Relaxed structures: Co2Ge

Hydrostatic pressure was applied to Co2Ge. The atoms and the lattice relaxed at each pressure.

Co2Ge (P63/mmc), unstable to distortion according to a learned potential, relaxed in rev-vdW-DF2 (CP2K):
{"group": "P6_3/mmc", "cell": {"a": 3.997, "c": 5.007}, "sites": [["Co", "2a", 0, 0, 0], ["Co", "2d", "1/3", "2/3", 0.75], ["Ge", "2c", "1/3", "2/3", 0.25]]}

Co2Ge (P63/mmc), at 5 GPa, relaxed in r2SCAN (VASP):
{"group": "P6_3/mmc", "cell": {"a": 3.932, "c": 4.901}, "sites": [["Co", "2a", 0, 0, 0], ["Co", "2d", "1/3", "2/3", 0.75], ["Ge", "2c", "1/3", "2/3", 0.25]]}

Co2Ge (P63/mmc), at 5 GPa, relaxed in PBEsol (VASP):
{"group": "P6_3/mmc", "cell": {"a": 3.923, "c": 4.89}, "sites": [["Co", "2a", 0, 0, 0], ["Co", "2d", "1/3", "2/3", 0.75], ["Ge", "2c", "1/3", "2/3", 0.25]]}

Co2Ge (P63/mmc), at 5 GPa, relaxed in rev-vdW-DF2 (CP2K):
{"group": "P6_3/mmc", "cell": {"a": 3.97, "c": 4.96}, "sites": [["Co", "2a", 0, 0, 0], ["Co", "2d", "1/3", "2/3", 0.75], ["Ge", "2c", "1/3", "2/3", 0.25]]}

Co2Ge (P63/mmc), at 10 GPa, relaxed in r2SCAN (VASP):
{"group": "P6_3/mmc", "cell": {"a": 3.91, "c": 4.864}, "sites": [["Co", "2a", 0, 0, 0], ["Co", "2d", "1/3", "2/3", 0.75], ["Ge", "2c", "1/3", "2/3", 0.25]]}

Co2Ge (P63/mmc), at 10 GPa, relaxed in PBEsol (VASP):
{"group": "P6_3/mmc", "cell": {"a": 3.901, "c": 4.854}, "sites": [["Co", "2a", 0, 0, 0], ["Co", "2d", "1/3", "2/3", 0.75], ["Ge", "2c", "1/3", "2/3", 0.25]]}

Co2Ge (P63/mmc), at 10 GPa, relaxed in rev-vdW-DF2 (CP2K):
{"group": "P6_3/mmc", "cell": {"a": 3.944, "c": 4.92}, "sites": [["Co", "2a", 0, 0, 0], ["Co", "2d", "1/3", "2/3", 0.75], ["Ge", "2c", "1/3", "2/3", 0.25]]}

Co2Ge (P63/mmc), at 20 GPa, relaxed in r2SCAN (VASP):
{"group": "P6_3/mmc", "cell": {"a": 3.869, "c": 4.8}, "sites": [["Co", "2a", 0, 0, 0], ["Co", "2d", "1/3", "2/3", 0.75], ["Ge", "2c", "1/3", "2/3", 0.25]]}

Co2Ge (P63/mmc), at 20 GPa, relaxed in PBEsol (VASP):
{"group": "P6_3/mmc", "cell": {"a": 3.861, "c": 4.791}, "sites": [["Co", "2a", 0, 0, 0], ["Co", "2d", "1/3", "2/3", 0.75], ["Ge", "2c", "1/3", "2/3", 0.25]]}

Co2Ge (P63/mmc), at 20 GPa, relaxed in rev-vdW-DF2 (CP2K):
{"group": "P6_3/mmc", "cell": {"a": 3.9, "c": 4.85}, "sites": [["Co", "2a", 0, 0, 0], ["Co", "2d", "1/3", "2/3", 0.75], ["Ge", "2c", "1/3", "2/3", 0.25]]}
